Ti3PtPd2Ge3 (Amm2)

This crystal was built from Ti3CoPd2Ge3 (Amm2; itself made from TiPdGe by substitution) by replacing Co by Pt.

PBE: plane-wave DFT (VASP), gave the structure
MACE-MPA-0: machine-learned potential, relaxed for itself
r2SCAN: meta-GGA DFT (GPAW), at the PBE geometry

Computing times, on virtual CPUs of a shared server
Method | k-points | One run
PBE (VASP) | 9×6×6 | not given
r2SCAN (GPAW) | 9×6×6 | 9.7 min on 8 CPUs
MACE-MPA-0 | n/a | under 1 s on 1 CPU
One run is the wall time to compute the 9-atom cell from scratch, at fixed geometry with those k-points, plus any analysis of its bands, orbitals and charges, which differs between methods.

The density of states is a broadened average over interpolated bands, and can be 20% or more from the value at the Fermi level itself.

The crystal is orthorhombic (Amm2). Its primitive cell in fractional coordinates:
a, b, c = 3.76, 6.634, 6.634 Å; α, β, γ = 120.17°, 90°, 90°
Ti 0 0.5882 0.998
Ti 0 0.998 0.5882
Ti 0 0.4165 0.4165
Pt 0.5 0.7402 0.7402
Ge 0.5 0.6652 0.3313
Ge 0 0.0035 0.0035
Ge 0.5 0.3313 0.6652
Pd 0.5 0.259 0.9982
Pd 0.5 0.9982 0.259

Property | PBE | MACE-MPA-0 | r2SCAN
Formation energy (eV/atom) | −0.705 | −0.711 | n/a
Volume per atom (Å³) | 15.90 | 15.80 | n/a
Bulk modulus (GPa) | n/a | 155 | n/a
Density of states at E_F (states/eV per atom) | 0.53 | n/a | 0.47

It has no band gap in PBE, and the states at the Fermi level are mainly Ti d.

At 0 K, MACE-MPA-0 finds no imaginary vibration in a supercell of 72 atoms.